Relaxed structures: B2NP

Biaxial strain was applied to B2NP in the (001) plane. Positive strain is tensile. Indices refer to the conventional cell of the ordered crystal (Pmc21). The atoms and the rest of the lattice relaxed, so that the only stress is the imposed one.

B2NP (Pmc21), relaxed in r2SCAN (VASP):
{"group": "Pmc2_1", "cell": {"a": 2.885, "b": 5.031, "c": 4.784}, "sites": [["B", "2a", 0, 0.3625, 0.5295], ["B", "2b", 0.5, 0.2105, 0.9725], ["N", "2a", 0, 0.3551, 0.8734], ["P", "2b", 0.5, 0.1667, 0.3746]]}

B2NP (Pmc21), relaxed in LDA (Quantum ESPRESSO):
{"group": "Pmc2_1", "cell": {"a": 2.848, "b": 4.991, "c": 4.737}, "sites": [["B", "2a", 0, 0.3634, 0.5316], ["B", "2b", 0.5, 0.2139, 0.9705], ["N", "2a", 0, 0.3566, 0.8736], ["P", "2b", 0.5, 0.1645, 0.3743]]}

B2NP (Pmc21), relaxed in rSCAN (VASP):
{"group": "Pmc2_1", "cell": {"a": 2.879, "b": 5.022, "c": 4.774}, "sites": [["B", "2a", 0, 0.3626, 0.5295], ["B", "2b", 0.5, 0.2106, 0.9724], ["N", "2a", 0, 0.3553, 0.8734], ["P", "2b", 0.5, 0.1666, 0.3746]]}

B2NP (Pmc21), +1.2% biaxial strain in the (001) plane, relaxed in r2SCAN (VASP):
{"group": "Pmc2_1", "cell": {"a": 2.919, "b": 5.091, "c": 4.776}, "sites": [["B", "2a", 0, 0.3628, 0.5288], ["B", "2b", 0.5, 0.21, 0.9727], ["N", "2a", 0, 0.3555, 0.8733], ["P", "2b", 0.5, 0.1673, 0.3753]]}

B2NP (Pmc21), +1.2% biaxial strain in the (001) plane, relaxed in PBEsol (VASP):
{"group": "Pmc2_1", "cell": {"a": 2.903, "b": 5.082, "c": 4.756}, "sites": [["B", "2a", 0, 0.3635, 0.5306], ["B", "2b", 0.5, 0.2131, 0.9707], ["N", "2a", 0, 0.3568, 0.8735], ["P", "2b", 0.5, 0.1653, 0.3752]]}

B2NP (Pmc21), +1.2% biaxial strain in the (001) plane, relaxed in LDA (Quantum ESPRESSO):
{"group": "Pmc2_1", "cell": {"a": 2.882, "b": 5.05, "c": 4.728}, "sites": [["B", "2a", 0, 0.3637, 0.5307], ["B", "2b", 0.5, 0.2135, 0.9705], ["N", "2a", 0, 0.3569, 0.8736], ["P", "2b", 0.5, 0.1651, 0.3751]]}

B2NP (Pmc21), +1.2% biaxial strain in the (001) plane, relaxed in rSCAN (VASP):
{"group": "Pmc2_1", "cell": {"a": 2.913, "b": 5.082, "c": 4.766}, "sites": [["B", "2a", 0, 0.3629, 0.5288], ["B", "2b", 0.5, 0.2101, 0.9726], ["N", "2a", 0, 0.3557, 0.8733], ["P", "2b", 0.5, 0.1672, 0.3753]]}

B2NP (Pmc21), +2.4% biaxial strain in the (001) plane, relaxed in r2SCAN (VASP):
{"group": "Pmc2_1", "cell": {"a": 2.954, "b": 5.151, "c": 4.77}, "sites": [["B", "2a", 0, 0.3631, 0.5282], ["B", "2b", 0.5, 0.2095, 0.9729], ["N", "2a", 0, 0.356, 0.8731], ["P", "2b", 0.5, 0.168, 0.3759]]}

B2NP (Pmc21), +2.4% biaxial strain in the (001) plane, relaxed in PBEsol (VASP):
{"group": "Pmc2_1", "cell": {"a": 2.937, "b": 5.142, "c": 4.748}, "sites": [["B", "2a", 0, 0.3639, 0.5298], ["B", "2b", 0.5, 0.2127, 0.9708], ["N", "2a", 0, 0.3572, 0.8735], ["P", "2b", 0.5, 0.166, 0.376]]}

B2NP (Pmc21), +2.4% biaxial strain in the (001) plane, relaxed in LDA (Quantum ESPRESSO):
{"group": "Pmc2_1", "cell": {"a": 2.917, "b": 5.11, "c": 4.72}, "sites": [["B", "2a", 0, 0.364, 0.53], ["B", "2b", 0.5, 0.2132, 0.9706], ["N", "2a", 0, 0.3574, 0.8736], ["P", "2b", 0.5, 0.1658, 0.3759]]}

B2NP (Pmc21), +2.4% biaxial strain in the (001) plane, relaxed in rSCAN (VASP):
{"group": "Pmc2_1", "cell": {"a": 2.948, "b": 5.143, "c": 4.76}, "sites": [["B", "2a", 0, 0.3633, 0.5282], ["B", "2b", 0.5, 0.2097, 0.9728], ["N", "2a", 0, 0.3562, 0.8731], ["P", "2b", 0.5, 0.1679, 0.3759]]}

B2NP (Pmc21), +3.6% biaxial strain in the (001) plane, relaxed in r2SCAN (VASP):
{"group": "Pmc2_1", "cell": {"a": 2.989, "b": 5.212, "c": 4.763}, "sites": [["B", "2a", 0, 0.3635, 0.5276], ["B", "2b", 0.5, 0.2091, 0.9731], ["N", "2a", 0, 0.3566, 0.8728], ["P", "2b", 0.5, 0.1687, 0.3765]]}

B2NP (Pmc21), +3.6% biaxial strain in the (001) plane, relaxed in PBEsol (VASP):
{"group": "Pmc2_1", "cell": {"a": 2.972, "b": 5.202, "c": 4.741}, "sites": [["B", "2a", 0, 0.3642, 0.5291], ["B", "2b", 0.5, 0.2124, 0.9709], ["N", "2a", 0, 0.3578, 0.8733], ["P", "2b", 0.5, 0.1667, 0.3767]]}

B2NP (Pmc21), +3.6% biaxial strain in the (001) plane, relaxed in LDA (Quantum ESPRESSO):
{"group": "Pmc2_1", "cell": {"a": 2.951, "b": 5.17, "c": 4.712}, "sites": [["B", "2a", 0, 0.3644, 0.5293], ["B", "2b", 0.5, 0.2129, 0.9707], ["N", "2a", 0, 0.3579, 0.8735], ["P", "2b", 0.5, 0.1665, 0.3766]]}

B2NP (Pmc21), +3.6% biaxial strain in the (001) plane, relaxed in rSCAN (VASP):
{"group": "Pmc2_1", "cell": {"a": 2.982, "b": 5.203, "c": 4.753}, "sites": [["B", "2a", 0, 0.3636, 0.5277], ["B", "2b", 0.5, 0.2093, 0.973], ["N", "2a", 0, 0.3568, 0.8728], ["P", "2b", 0.5, 0.1686, 0.3765]]}

B2NP (Pmc21), +3.6% biaxial strain in the (001) plane, other dimensions held, relaxed in r2SCAN (VASP):
{"group": "Pmc2_1", "cell": {"a": 2.989, "b": 5.212, "c": 4.784}, "sites": [["B", "2a", 0, 0.3636, 0.5276], ["B", "2b", 0.5, 0.2088, 0.9733], ["N", "2a", 0, 0.3564, 0.8728], ["P", "2b", 0.5, 0.169, 0.3764]]}

B2NP (Pmc21), +3.6% biaxial strain in the (001) plane, other dimensions held, relaxed in PBEsol (VASP):
{"group": "Pmc2_1", "cell": {"a": 2.972, "b": 5.202, "c": 4.765}, "sites": [["B", "2a", 0, 0.3644, 0.5292], ["B", "2b", 0.5, 0.212, 0.9711], ["N", "2a", 0, 0.3575, 0.8732], ["P", "2b", 0.5, 0.167, 0.3765]]}

B2NP (Pmc21), +3.6% biaxial strain in the (001) plane, other dimensions held, relaxed in LDA (Quantum ESPRESSO):
{"group": "Pmc2_1", "cell": {"a": 2.951, "b": 5.17, "c": 4.737}, "sites": [["B", "2a", 0, 0.3645, 0.5294], ["B", "2b", 0.5, 0.2125, 0.9709], ["N", "2a", 0, 0.3577, 0.8733], ["P", "2b", 0.5, 0.1668, 0.3764]]}

B2NP (Pmc21), +3.6% biaxial strain in the (001) plane, other dimensions held, relaxed in rSCAN (VASP):
{"group": "Pmc2_1", "cell": {"a": 2.982, "b": 5.203, "c": 4.774}, "sites": [["B", "2a", 0, 0.3637, 0.5277], ["B", "2b", 0.5, 0.209, 0.9732], ["N", "2a", 0, 0.3566, 0.8728], ["P", "2b", 0.5, 0.1689, 0.3764]]}
